Relaxed structures: Cs4HfSnCl12

Biaxial strain was applied to Cs4HfSnCl12 in the (10-10) plane. Positive strain is tensile. Indices refer to the conventional cell of the ordered crystal (R-3m). On the cubic axes of the simpler crystal in which Sn and Hf aren't told apart, (10-10) is of the type {211}. The atoms and the rest of the lattice relaxed, so that the only stress is the imposed one.

Cs4HfSnCl12 (R-3m), -3% biaxial strain in the (10-10) plane, relaxed in PBEsol (VASP):
{"group": "C2/m", "cell": {"a": 12.968, "b": 7.092, "c": 12.414, "beta": 111.23}, "sites": [["Cl", "4i", 0.1132, 0, 0.8798], ["Cl", "4i", 0.1134, 0.5, 0.3788], ["Cl", "8j", 0.1186, 0.2424, 0.1217], ["Cl", "8j", 0.1191, 0.2568, 0.6224], ["Cs", "4i", 0.1288, 0, 0.3781], ["Cs", "4i", 0.1293, 0.5, 0.8781], ["Hf", "2a", 0, 0, 0], ["Sn", "2d", 0, 0.5, 0.5]]}

Cs4HfSnCl12 (R-3m), -1.5% biaxial strain in the (10-10) plane, relaxed in PBEsol (VASP):
{"group": "C2/m", "cell": {"a": 12.805, "b": 7.202, "c": 12.531, "beta": 110.3}, "sites": [["Cl", "4i", 0.1158, 0, 0.881], ["Cl", "4i", 0.1161, 0.5, 0.3801], ["Cl", "8j", 0.1182, 0.2392, 0.1198], ["Cl", "8j", 0.1187, 0.26, 0.6205], ["Cs", "4i", 0.1268, 0, 0.3765], ["Cs", "4i", 0.127, 0.5, 0.8764], ["Hf", "2a", 0, 0, 0], ["Sn", "2d", 0, 0.5, 0.5]]}

Cs4HfSnCl12 (R-3m), +1.5% biaxial strain in the (10-10) plane, relaxed in PBEsol (VASP):
{"group": "C2/m", "cell": {"a": 12.541, "b": 7.421, "c": 12.796, "beta": 108.81}, "sites": [["Cl", "4i", 0.1199, 0, 0.8832], ["Cl", "4i", 0.1203, 0.5, 0.3826], ["Cl", "8j", 0.1179, 0.2328, 0.1162], ["Cl", "8j", 0.1184, 0.2663, 0.6169], ["Cs", "4i", 0.1231, 0.5, 0.8738], ["Cs", "4i", 0.1233, 0, 0.3739], ["Hf", "2a", 0, 0, 0], ["Sn", "2d", 0, 0.5, 0.5]]}

Cs4HfSnCl12 (R-3m), +3% biaxial strain in the (10-10) plane, relaxed in PBEsol (VASP):
{"group": "C2/m", "cell": {"a": 12.421, "b": 7.531, "c": 12.941, "beta": 108.23}, "sites": [["Cl", "4i", 0.1217, 0, 0.8845], ["Cl", "4i", 0.1223, 0.5, 0.3841], ["Cl", "8j", 0.1179, 0.2297, 0.1145], ["Cl", "8j", 0.1183, 0.2693, 0.6153], ["Cs", "4i", 0.1213, 0.5, 0.8727], ["Cs", "4i", 0.1216, 0, 0.373], ["Hf", "2a", 0, 0, 0], ["Sn", "2d", 0, 0.5, 0.5]]}

Cs4HfSnCl12 (R-3m), +3% biaxial strain in the (10-10) plane, other dimensions held, relaxed in PBEsol (VASP):
{"group": "C2/m", "cell": {"a": 12.663, "b": 7.531, "c": 12.996, "beta": 108.95}, "sites": [["Cl", "4i", 0.1189, 0, 0.8851], ["Cl", "4i", 0.1194, 0.5, 0.3847], ["Cl", "8j", 0.1169, 0.2297, 0.1148], ["Cl", "8j", 0.1174, 0.2694, 0.6155], ["Cs", "4i", 0.1228, 0.5, 0.8737], ["Cs", "4i", 0.1229, 0, 0.3739], ["Hf", "2a", 0, 0, 0], ["Sn", "2d", 0, 0.5, 0.5]]}
